Relaxed structures: Ge5SSe3Te

In Ge5SSe3Te, one Ge atom in 20 (next to 3 S) was replaced by Ga or Sn. All runs used one cell of 40 atoms, in which the atoms and the lattice relaxed.

Ge5SSe3Te (R3m), relaxed in r2SCAN (our DFT code):
{"group": "R3m", "cell": {"a": 3.948, "c": 53.336}, "sites": [["Ge", "3a", 0, 0, 0.002], ["Ge", "3a", 0, 0, 0.2021], ["Ge", "3a", 0, 0, 0.4082], ["Ge", "3a", 0, 0, 0.6018], ["Ge", "3a", 0, 0, 0.807], ["S", "3a", 0, 0, 0.4953], ["Se", "3a", 0, 0, 0.0993], ["Se", "3a", 0, 0, 0.2931], ["Se", "3a", 0, 0, 0.8935], ["Te", "3a", 0, 0, 0.6977]]}

Ge5SSe3Te (R3m), relaxed in r2SCAN+rVV10 (our DFT code):
{"group": "R3m", "cell": {"a": 3.941, "c": 51.819}, "sites": [["Ge", "3a", 0, 0, 0.1933], ["Ge", "3a", 0, 0, 0.3987], ["Ge", "3a", 0, 0, 0.5922], ["Ge", "3a", 0, 0, 0.7984], ["Ge", "3a", 0, 0, 0.9987], ["S", "3a", 0, 0, 0.5041], ["Se", "3a", 0, 0, 0.106], ["Se", "3a", 0, 0, 0.7064], ["Se", "3a", 0, 0, 0.9001], ["Te", "3a", 0, 0, 0.302]]}

Ge5SSe3Te (R3m), relaxed in LDA (CP2K):
{"group": "R3m", "cell": {"a": 3.909, "c": 49.557}, "sites": [["Ge", "3a", 0, 0, 0.0003], ["Ge", "3a", 0, 0, 0.1935], ["Ge", "3a", 0, 0, 0.3998], ["Ge", "3a", 0, 0, 0.5925], ["Ge", "3a", 0, 0, 0.7993], ["S", "3a", 0, 0, 0.5028], ["Se", "3a", 0, 0, 0.1054], ["Se", "3a", 0, 0, 0.7059], ["Se", "3a", 0, 0, 0.8987], ["Te", "3a", 0, 0, 0.3018]]}

Ga substituting for Ge (next to 3 S) in Ge5SSe3Te (R3m), 1 in 20, relaxed in r2SCAN (our DFT code):
{"group": "R3m", "cell": {"a": 7.858, "c": 53.546}, "sites": [["Ga", "3a", 0, 0, 0.3064], ["Ge", "3a", 0, 0, 0.1004], ["Ge", "3a", 0, 0, 0.501], ["Ge", "3a", 0, 0, 0.7002], ["Ge", "3a", 0, 0, 0.9077], ["Ge", "9b", 0.0001, 0.5, 0.5011], ["Ge", "9b", 0.0001, 0.5, 0.9081], ["Ge", "9b", 0.0009, 0.5005, 0.101], ["Ge", "9b", 0.0037, 0.5018, 0.7026], ["Ge", "9b", 0.0078, 0.5039, 0.3089], ["S", "3a", 0, 0, 0.9976], ["S", "9b", 0.1754, 0.3509, 0.3307], ["Se", "3a", 0, 0, 0.3943], ["Se", "3a", 0, 0, 0.5999], ["Se", "3a", 0, 0, 0.7928], ["Se", "9b", 0.0002, 0.5001, 0.7925], ["Se", "9b", 0.1674, 0.3348, 0.9323], ["Se", "9b", 0.1679, 0.3357, 0.7272], ["Te", "3a", 0, 0, 0.1968], ["Te", "9b", 0.1667, 0.3334, 0.53]]}

Ga substituting for Ge (next to 3 S) in Ge5SSe3Te (R3m), 1 in 20, relaxed in PBEsol (our DFT code):
{"group": "R3m", "cell": {"a": 7.849, "c": 49.659}, "sites": [["Ga", "3a", 0, 0, 0.3056], ["Ge", "3a", 0, 0, 0.0987], ["Ge", "3a", 0, 0, 0.499], ["Ge", "3a", 0, 0, 0.6981], ["Ge", "3a", 0, 0, 0.9071], ["Ge", "9b", 0.0002, 0.5001, 0.9071], ["Ge", "9b", 0.0004, 0.5002, 0.0997], ["Ge", "9b", 0.0028, 0.5014, 0.7006], ["Ge", "9b", 0.0035, 0.5017, 0.3068], ["Ge", "9b", 0.1667, 0.3334, 0.8325], ["S", "3a", 0, 0, 0.9978], ["S", "9b", 0.1728, 0.3456, 0.3318], ["Se", "3a", 0, 0, 0.3949], ["Se", "3a", 0, 0, 0.6015], ["Se", "3a", 0, 0, 0.7944], ["Se", "9b", 0.0007, 0.5003, 0.7945], ["Se", "9b", 0.167, 0.334, 0.9347], ["Se", "9b", 0.1676, 0.3351, 0.7287], ["Te", "3a", 0, 0, 0.1984], ["Te", "9b", 0.0007, 0.5003, 0.1984]]}

Ga substituting for Ge (next to 3 S) in Ge5SSe3Te (R3m), 1 in 20, relaxed in r2SCAN+rVV10 (our DFT code):
{"group": "R3m", "cell": {"a": 7.854, "c": 51.677}, "sites": [["Ga", "3a", 0, 0, 0.694], ["Ge", "3a", 0, 0, 0.0923], ["Ge", "3a", 0, 0, 0.3004], ["Ge", "3a", 0, 0, 0.4994], ["Ge", "3a", 0, 0, 0.8999], ["Ge", "9b", 0.1668, 0.3337, 0.8327], ["Ge", "9b", 0.1669, 0.3338, 0.4256], ["Ge", "9b", 0.167, 0.334, 0.2326], ["Ge", "9b", 0.1682, 0.3364, 0.6316], ["Ge", "9b", 0.1695, 0.339, 0.0256], ["S", "3a", 0, 0, 0.0029], ["S", "9b", 0.0135, 0.5068, 0.0027], ["Se", "3a", 0, 0, 0.2066], ["Se", "3a", 0, 0, 0.3998], ["Se", "3a", 0, 0, 0.6057], ["Se", "9b", 0.0017, 0.5008, 0.6057], ["Se", "9b", 0.002, 0.501, 0.4], ["Se", "9b", 0.1669, 0.3338, 0.5399], ["Te", "3a", 0, 0, 0.8026], ["Te", "9b", 0.1667, 0.3334, 0.1358]]}

Ga substituting for Ge (next to 3 S) in Ge5SSe3Te (R3m), 1 in 20, relaxed in HSE06 (our DFT code):
{"group": "R3m", "cell": {"a": 7.871, "c": 52.534}, "sites": [["Ga", "3a", 0, 0, 0.6942], ["Ge", "3a", 0, 0, 0.0931], ["Ge", "3a", 0, 0, 0.3006], ["Ge", "3a", 0, 0, 0.5], ["Ge", "3a", 0, 0, 0.9002], ["Ge", "9b", 0.1668, 0.3335, 0.4257], ["Ge", "9b", 0.1669, 0.3337, 0.833], ["Ge", "9b", 0.1677, 0.3355, 0.2325], ["Ge", "9b", 0.1695, 0.339, 0.6307], ["Ge", "9b", 0.1711, 0.3423, 0.0246], ["S", "3a", 0, 0, 0.0018], ["S", "9b", 0.0222, 0.5111, 0.0019], ["Se", "3a", 0, 0, 0.2066], ["Se", "3a", 0, 0, 0.3999], ["Se", "3a", 0, 0, 0.6049], ["Se", "9b", 0.0003, 0.5001, 0.2069], ["Se", "9b", 0.0008, 0.5004, 0.401], ["Se", "9b", 0.0039, 0.5019, 0.6054], ["Te", "3a", 0, 0, 0.8032], ["Te", "9b", 0.1668, 0.3335, 0.1367]]}

Ga substituting for Ge (next to 3 S) in Ge5SSe3Te (R3m), 1 in 20, relaxed in LDA (CP2K):
{"group": "R3m", "cell": {"a": 7.787, "c": 49.587}, "sites": [["Ga", "3a", 0, 0, 0.694], ["Ge", "3a", 0, 0, 0.0924], ["Ge", "3a", 0, 0, 0.3012], ["Ge", "3a", 0, 0, 0.5008], ["Ge", "3a", 0, 0, 0.9009], ["Ge", "9b", 0.1667, 0.3333, 0.834], ["Ge", "9b", 0.1668, 0.3336, 0.2335], ["Ge", "9b", 0.1669, 0.3337, 0.4258], ["Ge", "9b", 0.1678, 0.3356, 0.6326], ["Ge", "9b", 0.1685, 0.3369, 0.0263], ["S", "3a", 0, 0, 0.0024], ["S", "9b", 0.0106, 0.5053, 0.0018], ["Se", "3a", 0, 0, 0.2059], ["Se", "3a", 0, 0, 0.3986], ["Se", "3a", 0, 0, 0.6053], ["Se", "9b", 0.0011, 0.5006, 0.3986], ["Se", "9b", 0.0014, 0.5007, 0.605], ["Se", "9b", 0.167, 0.334, 0.5392], ["Te", "3a", 0, 0, 0.8021], ["Te", "9b", 0.1668, 0.3337, 0.1353]]}

Sn substituting for Ge (next to 3 S) in Ge5SSe3Te (R3m), 1 in 20, relaxed in r2SCAN (our DFT code):
{"group": "R3m", "cell": {"a": 7.932, "c": 53.371}, "sites": [["Ge", "3a", 0, 0, 0.1019], ["Ge", "3a", 0, 0, 0.5016], ["Ge", "3a", 0, 0, 0.7024], ["Ge", "3a", 0, 0, 0.9069], ["Ge", "9b", 0.0008, 0.5004, 0.102], ["Ge", "9b", 0.003, 0.5015, 0.7029], ["Ge", "9b", 0.0044, 0.5022, 0.3077], ["Ge", "9b", 0.1668, 0.3336, 0.8349], ["Ge", "9b", 0.1675, 0.335, 0.2407], ["S", "3a", 0, 0, 0.9962], ["S", "9b", 0.1759, 0.3517, 0.3299], ["Se", "3a", 0, 0, 0.3941], ["Se", "3a", 0, 0, 0.5989], ["Se", "3a", 0, 0, 0.7931], ["Se", "9b", 0.001, 0.5005, 0.598], ["Se", "9b", 0.1668, 0.3336, 0.1265], ["Se", "9b", 0.1678, 0.3357, 0.7275], ["Sn", "3a", 0, 0, 0.3057], ["Te", "3a", 0, 0, 0.1972], ["Te", "9b", 0.1668, 0.3335, 0.5305]]}

Sn substituting for Ge (next to 3 S) in Ge5SSe3Te (R3m), 1 in 20, relaxed in PBEsol (our DFT code):
{"group": "R3m", "cell": {"a": 7.919, "c": 49.715}, "sites": [["Ge", "3a", 0, 0, 0.1], ["Ge", "3a", 0, 0, 0.4992], ["Ge", "3a", 0, 0, 0.7003], ["Ge", "3a", 0, 0, 0.9058], ["Ge", "9b", 0.0016, 0.5008, 0.1004], ["Ge", "9b", 0.0038, 0.5019, 0.3065], ["Ge", "9b", 0.0054, 0.5027, 0.7013], ["Ge", "9b", 0.1668, 0.3335, 0.8326], ["Ge", "9b", 0.1673, 0.3346, 0.2398], ["S", "3a", 0, 0, 0.9977], ["S", "9b", 0.177, 0.354, 0.3319], ["Se", "3a", 0, 0, 0.3951], ["Se", "3a", 0, 0, 0.601], ["Se", "3a", 0, 0, 0.7944], ["Se", "9b", 0.0028, 0.5014, 0.6002], ["Se", "9b", 0.1668, 0.3336, 0.1279], ["Se", "9b", 0.1683, 0.3367, 0.7289], ["Sn", "3a", 0, 0, 0.3058], ["Te", "3a", 0, 0, 0.1982], ["Te", "9b", 0.0003, 0.5002, 0.1981]]}

Sn substituting for Ge (next to 3 S) in Ge5SSe3Te (R3m), 1 in 20, relaxed in r2SCAN+rVV10 (our DFT code):
{"group": "R3m", "cell": {"a": 7.92, "c": 51.872}, "sites": [["Ge", "3a", 0, 0, 0.0934], ["Ge", "3a", 0, 0, 0.2982], ["Ge", "3a", 0, 0, 0.4991], ["Ge", "3a", 0, 0, 0.8986], ["Ge", "9b", 0.0003, 0.5001, 0.4991], ["Ge", "9b", 0.0015, 0.5007, 0.093], ["Ge", "9b", 0.1671, 0.3343, 0.2318], ["Ge", "9b", 0.1685, 0.3371, 0.6309], ["Ge", "9b", 0.1688, 0.3376, 0.026], ["S", "3a", 0, 0, 0.0034], ["S", "9b", 0.0193, 0.5097, 0.0029], ["Se", "3a", 0, 0, 0.2065], ["Se", "3a", 0, 0, 0.4005], ["Se", "3a", 0, 0, 0.6056], ["Se", "9b", 0.0003, 0.5001, 0.2063], ["Se", "9b", 0.0027, 0.5014, 0.6054], ["Se", "9b", 0.1673, 0.3346, 0.7346], ["Sn", "3a", 0, 0, 0.6943], ["Te", "3a", 0, 0, 0.8025], ["Te", "9b", 0.0001, 0.5, 0.8026]]}

Sn substituting for Ge (next to 3 S) in Ge5SSe3Te (R3m), 1 in 20, relaxed in HSE06 (our DFT code):
{"group": "R3m", "cell": {"a": 7.935, "c": 52.477}, "sites": [["Ge", "3a", 0, 0, 0.1016], ["Ge", "3a", 0, 0, 0.5009], ["Ge", "3a", 0, 0, 0.7019], ["Ge", "3a", 0, 0, 0.9064], ["Ge", "9b", 0.001, 0.5005, 0.1017], ["Ge", "9b", 0.0038, 0.5019, 0.7027], ["Ge", "9b", 0.0046, 0.5023, 0.3075], ["Ge", "9b", 0.1668, 0.3335, 0.8342], ["Ge", "9b", 0.1674, 0.3348, 0.2403], ["S", "3a", 0, 0, 0.9967], ["S", "9b", 0.1763, 0.3527, 0.3304], ["Se", "3a", 0, 0, 0.3946], ["Se", "3a", 0, 0, 0.5992], ["Se", "3a", 0, 0, 0.7937], ["Se", "9b", 0.0013, 0.5007, 0.5983], ["Se", "9b", 0.1669, 0.3337, 0.127], ["Se", "9b", 0.168, 0.3361, 0.7279], ["Sn", "3a", 0, 0, 0.3056], ["Te", "3a", 0, 0, 0.1973], ["Te", "9b", 0.1667, 0.3334, 0.5306]]}

Sn substituting for Ge (next to 3 S) in Ge5SSe3Te (R3m), 1 in 20, relaxed in LDA (CP2K):
{"group": "R3m", "cell": {"a": 7.855, "c": 49.655}, "sites": [["Ge", "3a", 0, 0, 0.1003], ["Ge", "3a", 0, 0, 0.4993], ["Ge", "3a", 0, 0, 0.701], ["Ge", "3a", 0, 0, 0.9063], ["Ge", "9b", 0.0011, 0.5005, 0.1005], ["Ge", "9b", 0.0032, 0.5016, 0.3068], ["Ge", "9b", 0.0042, 0.5021, 0.7015], ["Ge", "9b", 0.1668, 0.3336, 0.8327], ["Ge", "9b", 0.1673, 0.3347, 0.2402], ["S", "3a", 0, 0, 0.9975], ["S", "9b", 0.1763, 0.3526, 0.3317], ["Se", "3a", 0, 0, 0.3948], ["Se", "3a", 0, 0, 0.6009], ["Se", "3a", 0, 0, 0.794], ["Se", "9b", 0.0028, 0.5014, 0.6002], ["Se", "9b", 0.1668, 0.3335, 0.1275], ["Se", "9b", 0.1681, 0.3362, 0.7286], ["Sn", "3a", 0, 0, 0.306], ["Te", "3a", 0, 0, 0.1978], ["Te", "9b", 0.0003, 0.5001, 0.1977]]}
